Tetragonal SrCu2P2O6 from first principles

SrCu2P2O6 was modelled from SrCu2B2O6 (I-42m) by replacing B by P.

We optimised the atoms and lattice with plane-wave PBE in GPAW, keeping the symmetry. For comparison we relaxed it with the machine-learned potential MACE-MPA-0.

Computing times, on virtual CPUs of a shared server
Method | k-points | One run
PBE (GPAW) | 4×4×4 | 3.6 min on 8 CPUs
LAK (VASP) | 4×4×4 | not given
PBEsol0 (VASP) | 2×2×2 | not given
MACE-MPA-0 | n/a | under 1 s on 1 CPU
One run is the wall time to compute the 22-atom cell from scratch, at fixed geometry with those k-points, plus any analysis of its bands, orbitals and charges, which differs between methods.

A machine-learned potential finds that this structure, once disturbed, distorts and gains at least 483 meV per atom. The formation energy's elemental references include orthorhombic P.

data_SrCu2P2O6
_symmetry_space_group_name_H-M 'I4/mcm'
_symmetry_Int_Tables_number 140
_cell_length_a 9.884
_cell_length_b 9.884
_cell_length_c 6.759
_cell_angle_alpha 90
_cell_angle_beta 90
_cell_angle_gamma 90
loop_
_atom_site_label
_atom_site_fract_x
_atom_site_fract_y
_atom_site_fract_z
P1 0.2828 0.2172 0
O1 0.1357 0.1589 0
O2 0.3943 0.1057 0
Cu1 0.1031 0.3969 0
Sr1 0 0 0.25

Sr has 8 O at 2.67 Å; P has 3 O at 1.56 Å.

At 0 K, MACE-MPA-0 finds it unstable, with imaginary vibration at the zone centre (down to 636i cm⁻¹).

Method | Formation energy (eV/atom) | Volume per atom (Å³)
PBE | −1.290 | 15.01
MACE-MPA-0 | −1.456 | 14.33

It has no band gap in PBE.